Relaxed structures: CuGaO2

A uniaxial stress strained CuGaO2 along [001]. Positive strain is tensile. The atoms and the rest of the lattice relaxed, so that the only stress is the imposed one.

CuGaO2 (Pna21), relaxed in r2SCAN (VASP):
{"group": "Pna2_1", "cell": {"a": 5.351, "b": 6.493, "c": 5.443}, "sites": [["Cu", "4a", 0.0504, 0.1678, 0.9634], ["Ga", "4a", 0.0845, 0.6209, 0.0132], ["O", "4a", 0.0567, 0.6024, 0.6748], ["O", "4a", 0.0799, 0.1346, 0.6022]]}

CuGaO2 (Pna21), -0.8% uniaxial strain along [001], relaxed in r2SCAN (VASP):
{"group": "Pna2_1", "cell": {"a": 5.359, "b": 6.53, "c": 5.398}, "sites": [["Cu", "4a", 0.0497, 0.1694, 0.9647], ["Ga", "4a", 0.0858, 0.6221, 0.0145], ["O", "4a", 0.0567, 0.6009, 0.6738], ["O", "4a", 0.0784, 0.134, 0.6006]]}

CuGaO2 (Pna21), -0.8% uniaxial strain along [001], relaxed in PBEsol (VASP):
{"group": "Pna2_1", "cell": {"a": 5.344, "b": 6.477, "c": 5.385}, "sites": [["Cu", "4a", 0.0485, 0.1707, 0.9617], ["Ga", "4a", 0.0848, 0.6216, 0.0164], ["O", "4a", 0.0612, 0.6036, 0.6735], ["O", "4a", 0.0774, 0.1302, 0.602]]}

CuGaO2 (Pna21), -1.6% uniaxial strain along [001], relaxed in r2SCAN (VASP):
{"group": "Pna2_1", "cell": {"a": 5.369, "b": 6.562, "c": 5.355}, "sites": [["Cu", "4a", 0.0473, 0.1692, 0.9664], ["Ga", "4a", 0.0865, 0.6232, 0.0155], ["O", "4a", 0.0568, 0.5997, 0.6726], ["O", "4a", 0.0775, 0.1335, 0.5991]]}

CuGaO2 (Pna21), -1.6% uniaxial strain along [001], relaxed in PBEsol (VASP):
{"group": "Pna2_1", "cell": {"a": 5.356, "b": 6.506, "c": 5.342}, "sites": [["Cu", "4a", 0.0475, 0.1709, 0.963], ["Ga", "4a", 0.0851, 0.6227, 0.0177], ["O", "4a", 0.0616, 0.6024, 0.6724], ["O", "4a", 0.0771, 0.1295, 0.6005]]}

CuGaO2 (Pna21), -2.4% uniaxial strain along [001], relaxed in r2SCAN (VASP):
{"group": "Pna2_1", "cell": {"a": 5.385, "b": 6.589, "c": 5.311}, "sites": [["Cu", "4a", 0.044, 0.1686, 0.9682], ["Ga", "4a", 0.0867, 0.6243, 0.0164], ["O", "4a", 0.0574, 0.5985, 0.6712], ["O", "4a", 0.0775, 0.133, 0.5977]]}

CuGaO2 (Pna21), -2.4% uniaxial strain along [001], relaxed in PBEsol (VASP):
{"group": "Pna2_1", "cell": {"a": 5.367, "b": 6.534, "c": 5.298}, "sites": [["Cu", "4a", 0.0465, 0.171, 0.9644], ["Ga", "4a", 0.0854, 0.6238, 0.019], ["O", "4a", 0.062, 0.6014, 0.6713], ["O", "4a", 0.0768, 0.129, 0.599]]}

CuGaO2 (Pna21), -2.4% uniaxial strain along [001], other dimensions held, relaxed in r2SCAN (VASP):
{"group": "Pna2_1", "cell": {"a": 5.352, "b": 6.494, "c": 5.311}, "sites": [["Cu", "4a", 0.0529, 0.1655, 0.9694], ["Ga", "4a", 0.0882, 0.6229, 0.0152], ["O", "4a", 0.0622, 0.5996, 0.6702], ["O", "4a", 0.0762, 0.1323, 0.5988]]}

CuGaO2 (Pna21), -2.4% uniaxial strain along [001], other dimensions held, relaxed in PBEsol (VASP):
{"group": "Pna2_1", "cell": {"a": 5.332, "b": 6.446, "c": 5.298}, "sites": [["Cu", "4a", 0.0536, 0.1683, 0.9659], ["Ga", "4a", 0.0862, 0.6226, 0.0176], ["O", "4a", 0.0673, 0.6021, 0.6702], ["O", "4a", 0.0758, 0.1282, 0.6]]}
